Relaxed structures from a DFT study of Ti on La's site in La2O3 (P-3m1)

They can include metastable forms and reference structures, such as a clean host or a free molecule. Learned potentials proposed many of the starting structures, and made any amorphous part.

A periodic cell (La47O72Ti, charge -3), relaxed in r2SCAN:
120
Lattice="-11.8058 -6.8161 0 0 -13.6322 0 -7.8705 0 12.2532" pbc="T T T"
O -3.931 -6.841 0.009
O -1.929 -3.416 0.048
O -11.836 -13.795 0.091
O -7.995 -6.726 0.122
O -1.746 -12.385 1.301
La -9.875 -14.889 1.509
La -5.894 -14.771 1.498
La -11.815 -11.412 1.511
La -7.889 -11.372 1.505
La -3.894 -11.309 1.507
La -1.97 -8.064 1.517
La -9.911 -7.869 1.533
La -5.945 -7.93 1.516
La -3.937 -4.555 1.497
La -7.97 -4.516 1.511
La -1.886 -1.156 1.5
Ti -11.993 -18.285 1.935
O -11.728 -16.341 2.132
O -9.84 -12.557 2.146
O -5.901 -12.481 2.134
O -10.175 -5.397 2.146
O -3.916 -2.283 2.138
O -7.866 -15.896 2.19
O -11.791 -9.168 2.184
O -7.897 -9.097 2.155
O -4.021 -9.07 2.186
O -5.93 -5.658 2.153
O -1.982 -5.707 2.154
O -9.898 -14.815 3.925
O -5.879 -14.762 3.94
O -13.763 -14.744 3.926
O -3.91 -11.478 3.897
O -11.803 -11.396 3.943
O -7.891 -11.386 3.945
O -13.841 -7.878 3.889
O -9.799 -7.947 3.948
O -7.924 -4.579 3.931
O -3.951 -4.546 3.94
O -5.933 -7.936 3.958
La -11.871 -15.918 4.633
La -7.871 -15.907 4.638
La -13.78 -12.5 4.604
La -9.859 -12.54 4.6
La -5.886 -12.507 4.592
La -11.829 -9.062 4.605
La -7.874 -9.111 4.606
La -3.917 -9.136 4.601
La -9.879 -5.718 4.641
La -5.926 -5.674 4.598
La -3.921 -2.255 4.591
La -13.635 -19.235 4.663
O -11.699 -18.113 5.282
O -7.888 -13.661 6.118
O -15.73 -13.618 6.114
O -11.836 -13.634 6.094
O -5.885 -10.259 6.073
O -13.779 -10.189 6.066
O -9.851 -10.242 6.123
O -7.876 -6.84 6.136
O -5.917 -3.432 6.108
O -14.05 -16.861 6.184
O -11.798 -7.151 6.19
O -4.013 -0.051 6.196
O -9.456 -3.209 6.28
La -15.752 -18.162 7.626
La -13.803 -14.78 7.624
La -15.73 -11.376 7.619
La -13.754 -7.955 7.628
La -9.862 -7.979 7.632
La -5.944 -7.949 7.643
La -11.774 -4.517 7.647
La -9.765 -14.788 7.684
La -11.77 -11.396 7.67
La -7.889 -11.381 7.662
La -7.858 -4.509 7.65
La -5.847 -1.114 7.66
O -13.736 -5.654 8.243
O -15.807 -15.882 8.318
O -11.782 -15.899 8.28
O -13.763 -12.479 8.286
O -9.823 -12.502 8.305
O -5.938 -12.477 8.324
O -11.829 -9.153 8.349
O -15.712 -9.137 8.294
O -7.875 -9.134 8.3
O -9.847 -5.665 8.267
O -5.871 -5.682 8.29
O -7.786 -2.255 8.402
O -15.72 -18.217 10.046
O -13.748 -14.763 10.04
O -9.824 -7.915 10.023
O -17.776 -14.744 10.066
O -15.731 -11.38 10.08
O -11.77 -11.42 10.139
O -7.899 -11.38 10.149
O -17.599 -7.933 10.063
O -13.831 -7.89 10.105
O -7.864 -4.63 10.124
O -9.828 -14.749 10.155
O -11.792 -4.537 10.169
La -15.761 -15.903 10.732
La -17.675 -12.523 10.746
La -15.733 -9.122 10.744
La -13.776 -5.637 10.741
La -17.727 -19.303 10.814
La -11.8 -15.867 10.76
La -13.749 -12.52 10.751
La -11.814 -9.078 10.754
La -7.902 -9.12 10.807
La -9.845 -5.706 10.75
La -7.803 -2.29 10.778
La -9.809 -12.494 10.928
O -17.42 -16.892 12.114
O -10.062 -9.893 12.14
O -13.792 -17.026 12.246
O -11.914 -13.71 12.226
O -15.736 -13.644 12.22
O -17.681 -10.266 12.228
O -13.782 -10.211 12.241
O -19.465 -7.174 12.154

A periodic cell (La47O72Ti, charge -2, atomic moments summing to 0.8 μB), relaxed in r2SCAN:
120
Lattice="-11.8058 -6.8161 0 0 -13.6322 0 -7.8705 0 12.2532" pbc="T T T"
O -9.844 -10.23 0.009
O -7.89 -6.846 0.007
O -3.953 -6.798 -0.001
O -0.028 -6.802 0.007
O -9.835 -17.026 0.096
La -9.778 -14.801 1.548
La -5.83 -14.719 1.516
La -11.797 -11.373 1.517
La -7.865 -11.336 1.505
La -3.895 -11.304 1.507
La -9.879 -7.956 1.497
La -1.995 -7.961 1.495
La -5.934 -7.932 1.514
La -3.928 -4.537 1.506
La -1.911 -1.101 1.51
La -7.884 -4.466 1.555
Ti -11.101 -17.755 1.892
O -11.832 -15.956 2.059
O -2.125 -12.569 2.147
O -9.917 -5.66 2.059
O -7.739 -15.825 2.169
O -9.825 -12.471 2.169
O -5.889 -12.458 2.166
O -11.797 -9.113 2.223
O -7.896 -9.071 2.181
O -3.959 -9.039 2.212
O -5.888 -5.669 2.168
O -1.968 -5.677 2.175
O -3.899 -2.269 2.174
O -11.843 -18.179 3.797
O -13.73 -14.78 3.948
O -5.881 -14.752 3.994
O -9.825 -14.661 3.987
O -11.805 -11.349 3.977
O -7.853 -11.328 3.959
O -3.949 -11.311 3.985
O -13.757 -7.953 4.001
O -5.914 -7.952 3.972
O -9.849 -7.886 3.956
O -7.789 -4.584 3.995
O -3.915 -4.539 3.965
La -13.766 -19.279 4.519
La -11.739 -15.934 4.569
La -7.913 -15.921 4.574
La -13.75 -12.503 4.616
La -5.9 -12.481 4.617
La -9.821 -12.449 4.627
La -11.795 -9.069 4.64
La -7.889 -9.054 4.617
La -3.92 -9.061 4.631
La -5.869 -5.69 4.629
La -9.859 -5.584 4.578
La -3.926 -2.27 4.622
O -13.727 -17.034 6.111
O -9.883 -17.049 6.074
O -15.707 -13.649 6.107
O -13.781 -10.229 6.13
O -9.82 -10.185 6.109
O -11.813 -6.723 6.117
O -5.885 -3.434 6.148
O -11.804 -13.6 6.162
O -7.87 -13.582 6.152
O -3.967 -13.607 6.163
O -5.919 -10.216 6.171
O -7.853 -6.848 6.18
La -13.771 -14.775 7.623
La -9.855 -14.729 7.631
La -15.747 -11.353 7.638
La -11.817 -11.357 7.642
La -13.796 -7.914 7.617
La -9.818 -7.928 7.639
La -7.854 -4.561 7.617
La -11.83 -4.542 7.628
La -5.918 -1.112 7.624
La -15.781 -18.193 7.66
La -7.878 -11.356 7.678
La -5.936 -7.988 7.674
O -11.816 -9.061 8.243
O -7.892 -2.277 8.243
O -15.746 -15.915 8.304
O -11.809 -15.896 8.288
O -13.787 -12.501 8.289
O -9.848 -12.471 8.322
O -5.929 -12.484 8.342
O -15.744 -9.083 8.269
O -7.887 -9.102 8.348
O -13.808 -5.652 8.314
O -9.839 -5.653 8.278
O -5.89 -5.712 8.299
O -9.873 -14.743 10.049
O -17.703 -7.95 10.047
O -13.817 -7.913 10.05
O -7.854 -4.584 10.048
O -15.792 -18.181 10.139
O -17.737 -14.799 10.134
O -13.79 -14.771 10.062
O -15.758 -11.356 10.073
O -11.831 -11.37 10.059
O -7.905 -11.373 10.13
O -9.833 -7.917 10.054
O -11.826 -4.542 10.076
La -11.811 -15.894 10.736
La -13.783 -12.499 10.737
La -15.752 -9.073 10.732
La -11.816 -9.069 10.716
La -9.844 -5.665 10.733
La -7.887 -2.267 10.715
La -15.742 -15.905 10.76
La -17.715 -12.519 10.758
La -9.852 -12.486 10.823
La -13.802 -5.664 10.76
La -17.78 -19.328 10.851
La -7.929 -9.127 10.855
O -10.12 -10.037 12.121
O -7.883 -0.319 12.121
O -13.759 -17.018 12.235
O -15.72 -13.618 12.231
O -11.839 -13.636 12.187
O -13.823 -10.179 12.241
O -9.837 -3.447 12.215

A periodic cell (La47O72Ti, atomic moments summing to 0.9 μB), relaxed in r2SCAN:
120
Lattice="-11.8058 -6.8161 0 0 -13.6322 0 -7.8705 0 12.2532" pbc="T T T"
O -7.881 -13.649 0.006
O -9.848 -10.221 -0.001
O -5.884 -10.232 0.017
O -3.93 -6.834 0.013
O -1.958 -3.391 0.017
O -11.82 -13.746 0.072
O -3.836 -13.586 0.072
O -7.954 -6.763 0.061
La -9.842 -14.825 1.505
La -5.899 -14.767 1.515
La -11.809 -11.372 1.516
La -7.877 -11.359 1.501
La -3.896 -11.338 1.498
La -1.967 -8.01 1.495
La -9.895 -7.897 1.513
La -5.92 -7.948 1.515
La -7.952 -4.529 1.508
La -3.944 -4.547 1.503
La -1.924 -1.12 1.493
Ti -11.87 -18.151 2.112
O -11.788 -16.226 2.128
O -1.683 -12.341 2.126
O -10.103 -5.532 2.14
O -7.861 -15.898 2.207
O -9.84 -12.526 2.153
O -5.886 -12.484 2.151
O -11.807 -9.109 2.208
O -7.902 -9.075 2.152
O -3.953 -9.084 2.204
O -5.932 -5.669 2.157
O -1.974 -5.706 2.154
O -3.92 -2.266 2.157
O -13.73 -14.798 3.928
O -9.883 -14.794 3.938
O -7.874 -11.361 3.936
O -3.894 -11.389 3.925
O -13.779 -7.901 3.933
O -9.847 -7.918 3.943
O -7.911 -4.562 3.947
O -3.939 -4.548 3.942
O -5.897 -14.76 3.956
O -11.808 -11.376 3.956
O -5.916 -7.951 3.955
O -11.808 -18.182 4.105
La -7.871 -15.905 4.627
La -13.779 -12.511 4.596
La -9.836 -12.509 4.599
La -5.897 -12.486 4.597
La -11.816 -9.092 4.626
La -7.886 -9.088 4.598
La -3.936 -9.091 4.622
La -5.916 -5.676 4.599
La -3.929 -2.27 4.597
La -13.797 -19.323 4.702
La -11.808 -15.89 4.696
La -9.834 -5.69 4.665
O -15.729 -20.431 6.124
O -13.798 -17.032 6.128
O -9.829 -17.029 6.136
O -11.806 -13.654 6.125
O -7.884 -13.635 6.099
O -13.781 -10.208 6.094
O -9.841 -10.218 6.101
O -5.892 -10.237 6.096
O -11.818 -6.841 6.135
O -7.885 -6.822 6.129
O -3.916 -6.827 6.09
O -5.913 -3.417 6.095
La -15.743 -11.357 7.621
La -11.797 -11.375 7.641
La -7.876 -11.363 7.645
La -9.835 -7.966 7.65
La -5.92 -7.954 7.641
La -7.869 -4.546 7.65
La -5.9 -1.122 7.643
La -15.759 -18.175 7.659
La -13.783 -14.763 7.654
La -9.836 -14.767 7.654
La -13.775 -7.959 7.66
La -11.806 -4.55 7.652
O -15.749 -15.894 8.29
O -11.816 -15.918 8.284
O -13.785 -12.485 8.285
O -9.826 -12.491 8.304
O -5.927 -12.488 8.309
O -15.747 -9.098 8.287
O -11.813 -9.102 8.29
O -7.87 -9.11 8.303
O -13.769 -5.679 8.287
O -9.846 -5.68 8.287
O -5.891 -5.676 8.281
O -7.859 -2.277 8.285
O -15.744 -18.205 10.064
O -9.867 -14.766 10.058
O -17.739 -14.748 10.065
O -13.731 -14.739 10.098
O -15.742 -11.358 10.087
O -11.808 -11.396 10.07
O -7.877 -11.363 10.125
O -17.683 -7.936 10.067
O -13.816 -7.934 10.104
O -9.82 -7.942 10.064
O -7.875 -4.601 10.098
O -11.806 -4.55 10.097
La -15.75 -15.906 10.747
La -11.794 -15.909 10.747
La -17.697 -12.508 10.743
La -13.773 -12.478 10.744
La -15.767 -9.089 10.749
La -11.802 -9.099 10.745
La -9.848 -5.703 10.747
La -7.865 -2.269 10.744
La -17.732 -19.295 10.809
La -9.818 -12.502 10.797
La -7.873 -9.111 10.796
La -13.79 -5.667 10.752
O -17.482 -16.922 12.148
O -10.046 -10.094 12.174
O -7.896 -0.268 12.152
O -13.785 -17.033 12.252

A periodic cell (La47O72Ti, charge -5), relaxed in r2SCAN:
120
Lattice="-11.8058 -6.8161 0 0 -13.6322 0 -7.8705 0 12.2532" pbc="T T T"
O -11.815 -13.663 0.024
O -3.926 -13.65 0.009
O -7.879 -6.792 0.021
La -9.846 -14.877 1.518
La -5.854 -14.748 1.512
La -11.804 -11.413 1.507
La -7.87 -11.363 1.505
La -3.831 -11.317 1.529
La -1.97 -8.071 1.525
La -9.926 -7.883 1.528
La -5.942 -7.928 1.511
La -3.93 -4.55 1.493
La -7.956 -4.485 1.524
La -1.86 -1.091 1.531
O -1.706 -12.354 1.697
O -11.801 -16.203 1.785
O -10.084 -5.523 1.77
Ti -11.806 -18.186 1.957
O -9.822 -12.524 2.145
O -5.888 -12.472 2.141
O -7.896 -9.092 2.143
O -5.911 -5.657 2.143
O -1.978 -5.706 2.144
O -3.903 -2.283 2.142
O -7.802 -15.856 2.166
O -11.79 -9.181 2.172
O -4.013 -9.057 2.168
O -13.704 -14.735 3.934
O -9.902 -14.739 3.926
O -7.871 -11.363 3.95
O -3.936 -11.432 3.937
O -13.833 -7.927 3.938
O -9.774 -7.923 3.938
O -7.871 -4.616 3.934
O -3.93 -4.549 3.941
O -5.885 -14.76 3.954
O -11.801 -11.386 3.95
O -5.918 -7.942 3.955
La -11.804 -16.059 4.539
La -9.968 -5.613 4.548
La -13.649 -19.246 4.56
La -7.919 -15.935 4.598
La -13.76 -12.505 4.6
La -9.846 -12.512 4.605
La -5.889 -12.503 4.602
La -7.87 -9.079 4.603
La -3.881 -9.117 4.598
La -11.804 -9.036 4.6
La -5.912 -5.683 4.599
La -3.934 -2.266 4.599
O -11.809 -18.184 5.423
O -15.698 -13.621 6.113
O -7.893 -13.627 6.135
O -13.8 -10.206 6.109
O -9.816 -10.216 6.141
O -5.897 -10.249 6.135
O -5.909 -3.448 6.106
O -14.109 -16.839 6.225
O -11.778 -13.517 6.201
O -11.805 -7.215 6.224
O -7.78 -6.891 6.202
O -9.495 -3.217 6.227
O -4.041 -0.042 6.197
La -15.756 -18.149 7.639
La -13.791 -14.778 7.617
La -9.8 -14.767 7.646
La -15.733 -11.365 7.625
La -13.752 -7.969 7.614
La -9.851 -7.983 7.638
La -7.865 -4.525 7.613
La -11.771 -11.407 7.672
La -7.869 -11.364 7.698
La -5.949 -7.954 7.665
La -11.799 -4.54 7.693
La -5.873 -1.097 7.666
O -11.794 -15.905 8.28
O -13.783 -12.478 8.302
O -15.744 -9.119 8.296
O -13.767 -5.673 8.27
O -9.843 -5.683 8.273
O -5.872 -5.676 8.297
O -15.788 -15.868 8.358
O -9.793 -12.482 8.366
O -5.936 -12.474 8.361
O -11.814 -9.153 8.36
O -7.871 -9.136 8.361
O -7.809 -2.252 8.36
O -15.733 -18.205 10.079
O -9.854 -14.757 10.094
O -17.77 -14.737 10.095
O -13.716 -14.746 10.069
O -15.735 -11.363 10.077
O -11.791 -11.435 10.111
O -17.641 -7.917 10.094
O -13.823 -7.914 10.069
O -9.816 -7.933 10.075
O -7.872 -4.613 10.07
O -7.868 -11.365 10.21
O -11.801 -4.544 10.194
La -15.737 -15.887 10.75
La -17.698 -12.503 10.749
La -11.784 -15.884 10.767
La -13.763 -12.495 10.755
La -15.742 -9.094 10.751
La -11.821 -9.096 10.751
La -13.793 -5.671 10.759
La -9.83 -5.707 10.76
La -7.847 -2.289 10.752
La -17.716 -19.298 10.884
La -9.808 -12.497 10.903
La -7.88 -9.111 10.879
O -17.407 -16.855 12.122
O -10.138 -10.032 12.125
O -7.834 -0.366 12.128
O -13.77 -17.007 12.249
O -15.712 -13.611 12.215
O -17.696 -10.27 12.212
O -13.808 -10.21 12.214
O -11.836 -6.835 12.246
O -9.802 -3.437 12.251

A periodic cell (La47O72Ti, charge -4, atomic moments summing to 0.6 μB), relaxed in r2SCAN:
120
Lattice="-11.8058 -6.8161 0 0 -13.6322 0 -7.8705 0 12.2532" pbc="T T T"
O -11.818 -13.725 0.045
O -1.931 -3.421 0.021
O -7.946 -6.739 0.066
La -9.849 -14.845 1.478
La -5.879 -14.752 1.494
O -1.748 -12.386 1.462
La -11.816 -11.401 1.494
La -7.882 -11.352 1.497
La -3.861 -11.302 1.523
La -1.95 -8.082 1.522
La -5.947 -7.921 1.504
La -9.922 -7.845 1.52
La -3.932 -4.552 1.485
La -7.944 -4.495 1.483
La -1.88 -1.123 1.51
Ti -11.907 -18.218 1.938
O -11.723 -16.239 1.979
O -10.115 -5.428 1.988
O -9.836 -12.525 2.135
O -5.903 -12.47 2.13
O -7.905 -9.079 2.139
O -1.98 -5.707 2.136
O -5.925 -5.648 2.142
O -3.918 -2.281 2.132
O -7.851 -15.879 2.165
O -11.782 -9.164 2.162
O -4.022 -9.043 2.162
O -9.901 -14.786 3.896
O -5.89 -14.756 3.933
O -13.726 -14.727 3.929
O -11.805 -11.385 3.931
O -7.893 -11.363 3.939
O -3.949 -11.447 3.918
O -13.84 -7.908 3.906
O -9.79 -7.916 3.933
O -5.932 -7.926 3.949
O -7.922 -4.576 3.903
O -3.947 -4.545 3.931
La -13.666 -19.237 4.601
La -11.847 -16.005 4.558
La -7.896 -15.907 4.609
La -13.771 -12.494 4.594
La -9.862 -12.528 4.59
La -5.904 -12.499 4.589
La -7.878 -9.083 4.595
La -3.898 -9.119 4.585
La -11.817 -9.045 4.59
La -9.948 -5.651 4.567
La -5.936 -5.662 4.587
La -3.935 -2.257 4.584
O -11.791 -18.16 5.378
O -15.717 -13.607 6.11
O -11.807 -13.573 6.135
O -7.902 -13.642 6.108
O -13.791 -10.195 6.078
O -9.84 -10.223 6.122
O -5.904 -10.243 6.094
O -5.926 -3.429 6.084
O -14.091 -16.836 6.197
O -11.799 -7.194 6.2
O -7.84 -6.842 6.152
O -9.489 -3.209 6.233
O -4.037 -0.043 6.182
La -15.756 -18.146 7.614
La -13.797 -14.77 7.606
La -15.729 -11.369 7.608
La -13.752 -7.961 7.608
La -9.862 -7.969 7.624
La -5.946 -7.94 7.635
La -7.872 -4.511 7.62
La -9.792 -14.768 7.658
La -11.767 -11.396 7.67
La -7.889 -11.363 7.664
La -11.791 -4.516 7.671
La -5.862 -1.101 7.65
O -13.755 -5.663 8.241
O -15.804 -15.865 8.322
O -11.79 -15.887 8.281
O -13.767 -12.469 8.29
O -9.81 -12.487 8.324
O -5.943 -12.469 8.324
O -15.731 -9.125 8.277
O -7.876 -9.124 8.315
O -9.85 -5.666 8.268
O -5.878 -5.664 8.277
O -11.824 -9.151 8.354
O -7.806 -2.245 8.369
O -15.726 -18.201 10.041
O -13.74 -14.747 10.043
O -9.826 -7.914 10.037
O -17.773 -14.727 10.06
O -9.839 -14.737 10.132
O -15.731 -11.368 10.065
O -11.771 -11.421 10.138
O -17.618 -7.921 10.058
O -13.83 -7.899 10.075
O -7.875 -4.611 10.088
O -7.888 -11.365 10.162
O -11.801 -4.528 10.18
La -15.755 -15.887 10.72
La -17.69 -12.498 10.73
La -13.751 -12.502 10.749
La -15.739 -9.107 10.732
La -13.784 -5.65 10.734
La -17.722 -19.292 10.815
La -11.797 -15.859 10.759
La -11.817 -9.079 10.751
La -7.892 -9.105 10.816
La -9.843 -5.7 10.752
La -7.825 -2.28 10.755
La -9.798 -12.484 10.94
O -17.425 -16.868 12.089
O -10.073 -9.943 12.13
O -19.528 -7.154 12.125
O -13.792 -17.013 12.244
O -11.88 -13.688 12.23
O -15.735 -13.622 12.216
O -17.686 -10.264 12.195
O -13.805 -10.198 12.222
O -11.836 -6.819 12.23

A periodic cell (La23O36Ti, charge -1), relaxed in r2SCAN:
60
Lattice="7.8705 0 -6.1266 -3.9353 6.8161 -6.1266 3.9353 6.8161 6.1266" pbc="T T T"
O 5.952 5.76 -8.368
O 1.912 5.773 -8.326
La 3.93 4.539 -7.627
La 5.887 7.918 -7.593
La 1.942 7.977 -7.589
O 3.931 9.091 -7.125
O 5.615 3.598 -6.214
O 7.822 6.68 -6.083
O -0.086 6.922 -6.089
O 3.974 6.498 -6.039
O 6.159 10.409 -6.033
La 3.939 9.086 -4.674
La 3.994 2.282 -4.641
La 5.875 5.599 -4.645
La -1.996 5.723 -4.641
La 1.979 5.66 -4.611
La 7.884 9.103 -4.608
La -0.053 9.153 -4.645
La 5.988 12.509 -4.643
Ti 7.874 2.268 -4.355
O 6.248 1.351 -3.984
O 7.887 4.134 -3.983
O -0.033 4.538 -4.016
O 5.884 7.944 -4.011
O 1.975 7.974 -4.017
O -2.318 8.137 -4
O 3.949 11.342 -4.015
O 3.908 4.501 -3.892
O 7.928 11.354 -3.894
O 3.98 2.191 -2.241
O 0 2.275 -2.24
O 1.895 5.708 -2.199
O 6.018 5.678 -2.196
O 9.748 5.683 -2.24
O -0.058 8.99 -2.197
O 7.887 9.013 -2.198
O 2.026 12.546 -2.197
O 3.938 9.087 -2.138
La 1.961 7.945 -1.551
La 5.917 7.952 -1.551
La 3.931 11.368 -1.552
La 1.951 1.18 -1.491
La -0.025 4.509 -1.491
La 3.933 4.552 -1.5
La 7.91 4.554 -1.456
La 9.886 7.945 -1.486
La 0.007 11.357 -1.498
O 2.272 3.562 -0.094
O 3.944 6.79 -0.05
O 1.942 10.23 -0.051
O 5.924 10.243 -0.051
O -0.022 13.294 -0.089
O 8.02 6.842 0.046
O 5.607 3.541 0.092
La 1.946 5.626 1.489
La 5.882 5.682 1.52
La 3.937 9.088 1.465
O 1.992 7.922 2.112
O 5.917 7.987 2.112
O 3.913 4.59 2.236

A periodic cell (La47O72Ti, charge -3), relaxed in r2SCAN:
120
Lattice="-11.8058 -6.8161 0 0 -13.6322 0 -7.8705 0 12.2532" pbc="T T T"
O -11.791 -13.681 0.016
O -3.868 -13.656 0.038
O -1.946 -3.422 0.013
O -8.041 -6.696 0.113
La -9.803 -14.804 1.474
La -5.875 -14.755 1.499
La -11.815 -11.399 1.491
La -7.87 -11.342 1.494
La -3.809 -11.323 1.537
La -1.977 -8.092 1.528
La -5.963 -7.915 1.504
La -9.932 -7.847 1.495
La -3.949 -4.567 1.482
La -7.99 -4.505 1.489
La -1.921 -1.171 1.474
Ti -11.977 -18.084 1.874
O -11.674 -16.159 1.936
O -1.674 -12.503 1.962
O -9.826 -12.511 2.137
O -5.894 -12.475 2.124
O -7.937 -9.065 2.135
O -1.984 -5.708 2.126
O -5.95 -5.64 2.139
O -3.926 -2.292 2.145
O -7.829 -15.89 2.176
O -11.782 -9.137 2.17
O -4.062 -9.045 2.153
O -10.295 -5.423 2.152
O -9.895 -14.807 3.899
O -5.867 -14.756 3.937
O -13.724 -14.711 3.927
O -11.802 -11.401 3.925
O -3.969 -11.45 3.936
O -7.896 -11.346 3.939
O -13.772 -7.907 3.898
O -9.854 -7.883 3.904
O -5.954 -7.927 3.945
O -7.94 -4.571 3.9
O -3.951 -4.543 3.927
La -11.872 -16.017 4.54
La -13.721 -19.225 4.556
La -7.872 -15.904 4.616
La -13.779 -12.495 4.586
La -9.858 -12.543 4.585
La -5.922 -12.495 4.587
La -11.814 -9.098 4.617
La -7.903 -9.066 4.585
La -3.903 -9.115 4.571
La -5.933 -5.664 4.583
La -3.909 -2.256 4.588
La -9.862 -5.669 4.658
O -11.791 -18.199 5.313
O -7.902 -13.651 6.077
O -11.794 -13.588 6.147
O -13.775 -10.202 6.067
O -9.858 -10.216 6.119
O -5.919 -10.222 6.104
O -7.903 -6.807 6.089
O -3.925 -6.798 6.1
O -5.916 -3.435 6.073
O -14.086 -16.861 6.178
O -11.779 -7.211 6.226
O -9.491 -3.273 6.213
O -3.967 -0.024 6.154
La -15.743 -18.153 7.601
La -13.788 -14.785 7.6
La -9.802 -14.789 7.625
La -15.74 -11.387 7.602
La -7.877 -11.354 7.639
La -13.749 -7.966 7.623
La -5.933 -7.965 7.635
La -11.787 -4.559 7.64
La -7.873 -4.522 7.637
La -5.861 -1.114 7.636
La -11.779 -11.412 7.669
La -9.88 -8.003 7.671
O -15.787 -15.865 8.32
O -11.796 -15.928 8.252
O -13.779 -12.485 8.284
O -9.805 -12.502 8.317
O -5.934 -12.482 8.282
O -15.733 -9.135 8.269
O -7.873 -9.114 8.311
O -13.746 -5.676 8.251
O -9.849 -5.703 8.29
O -5.89 -5.69 8.271
O -7.801 -2.25 8.337
O -11.838 -9.165 8.388
O -15.725 -18.213 10.019
O -17.63 -7.919 10.048
O -17.763 -14.758 10.076
O -9.851 -14.774 10.066
O -13.71 -14.748 10.064
O -15.741 -11.385 10.057
O -11.785 -11.441 10.117
O -7.873 -11.359 10.098
O -9.826 -7.97 10.114
O -13.839 -7.911 10.105
O -7.881 -4.61 10.083
O -11.794 -4.551 10.162
La -15.732 -15.904 10.721
La -11.785 -15.901 10.732
La -17.709 -12.516 10.729
La -13.764 -12.497 10.746
La -15.755 -9.131 10.722
La -13.777 -5.651 10.73
La -7.829 -2.284 10.732
La -17.72 -19.288 10.776
La -9.786 -12.516 10.837
La -11.84 -9.113 10.784
La -7.862 -9.129 10.839
La -9.834 -5.724 10.769
O -17.379 -16.914 12.11
O -7.82 -0.35 12.109
O -13.794 -17.033 12.226
O -15.728 -13.631 12.23
O -17.695 -10.247 12.192
O -13.832 -10.21 12.196
O -10.102 -10.093 12.23
O -11.852 -6.83 12.246

A periodic cell (La23O36Ti, charge -3), relaxed in r2SCAN:
60
Lattice="7.8705 0 -6.1266 -3.9353 6.8161 -6.1266 3.9353 6.8161 6.1266" pbc="T T T"
O 1.887 5.655 -8.334
O 5.995 5.681 -8.332
La 3.96 4.571 -7.662
La 1.936 7.932 -7.608
La 5.923 7.919 -7.615
O 3.933 9.075 -7.372
O 5.628 3.492 -6.27
O 3.954 6.506 -6.057
O -0.174 6.845 -6.098
O 6.151 10.368 -6.055
La 3.935 9.081 -4.842
La 1.976 5.64 -4.662
La 7.889 9.093 -4.662
La 4.04 2.226 -4.599
La 5.891 5.56 -4.638
La -1.981 5.771 -4.607
La -0.091 9.144 -4.637
La 6.004 12.533 -4.636
O 1.95 7.947 -4.141
O 5.902 7.925 -4.136
O 3.955 11.358 -4.132
O 6.208 1.288 -3.998
O 7.86 4.193 -3.998
O -0.01 4.524 -3.984
O -2.259 8.121 -4.01
O 3.9 4.474 -3.945
O 7.945 11.346 -3.949
Ti 7.872 2.259 -3.563
O 1.958 5.704 -2.267
O 3.935 9.078 -2.325
O 7.849 9.051 -2.269
O 1.999 12.483 -2.263
O 3.902 2.185 -2.197
O 0.001 2.262 -2.154
O 9.781 5.741 -2.206
O 5.939 5.755 -2.214
O 0.054 9.005 -2.211
La 2.018 7.935 -1.604
La 5.885 7.993 -1.609
La 3.905 11.312 -1.606
La 1.935 1.102 -1.493
La 0.043 4.516 -1.497
La 3.962 4.499 -1.532
La 7.88 4.56 -1.488
La 9.835 7.982 -1.493
La -0.048 11.351 -1.54
O 2.187 3.584 -0.147
O 3.96 6.897 -0.09
O 2.041 10.154 -0.084
O 5.809 10.19 -0.092
O 0.044 13.338 -0.147
O 0.058 6.635 0.03
O 8.001 6.94 0.031
O 5.646 3.536 0.073
La 1.889 5.602 1.525
La 5.882 5.679 1.47
La 3.936 9.079 1.477
O 1.984 7.936 2.142
O 5.904 7.963 2.141
O 3.905 4.595 2.175

A periodic cell (La23O36Ti, atomic moments summing to 0.8 μB), relaxed in r2SCAN:
60
Lattice="7.8705 0 -6.1266 -3.9353 6.8161 -6.1266 3.9353 6.8161 6.1266" pbc="T T T"
O 5.908 5.7 -8.38
O 1.885 5.733 -8.349
O 3.932 8.982 -8.301
La 3.909 4.563 -7.681
La 5.859 7.902 -7.575
La 1.953 7.967 -7.595
O 5.621 3.536 -6.307
O 3.9 6.783 -6.185
O 5.841 10.129 -6.174
O 1.971 3.452 -6.136
O 7.877 6.634 -6.057
O 2.003 10.175 -6.146
O -0.06 6.894 -6.039
O 7.864 0.461 -5.759
La 3.93 2.305 -4.621
La 5.979 5.525 -4.611
La -1.976 5.743 -4.62
La 1.966 5.671 -4.595
La 7.868 9.037 -4.623
La -0.015 9.082 -4.594
La 3.942 9.075 -4.591
La 5.854 12.59 -4.6
Ti 7.874 1.882 -4.295
O 7.828 11.377 -4.104
O 6.026 1.294 -3.962
O 7.915 4.11 -4.05
O -0.034 4.543 -3.987
O 5.899 7.874 -4.004
O 3.941 4.574 -3.93
O 1.981 7.955 -3.935
O -2.087 8.084 -3.939
O 3.898 11.378 -3.944
O 3.947 2.244 -2.206
O -0.036 2.289 -2.188
O 6.046 5.639 -2.197
O 1.934 5.675 -2.18
O 3.966 9.078 -2.158
O 7.846 9.076 -2.247
O 9.847 5.668 -2.072
O -0.004 9.021 -2.111
O 1.903 12.55 -2.034
La 7.905 4.403 -1.532
La -0.026 4.528 -1.483
La 3.956 4.544 -1.503
La 2.004 7.913 -1.493
La 5.926 7.905 -1.546
La 9.815 8.023 -1.476
La 0.004 11.248 -1.476
La 3.905 11.354 -1.498
La 1.96 1.255 -1.441
O 2.275 3.503 -0.107
O 4.006 6.768 -0.029
O 1.968 10.168 -0.046
O 7.919 6.924 0.101
La 3.911 9.082 1.513
La 1.927 5.54 1.556
La 5.877 5.727 1.573
O 1.959 7.883 2.147
O 5.878 7.977 2.191
O 3.96 4.52 2.264
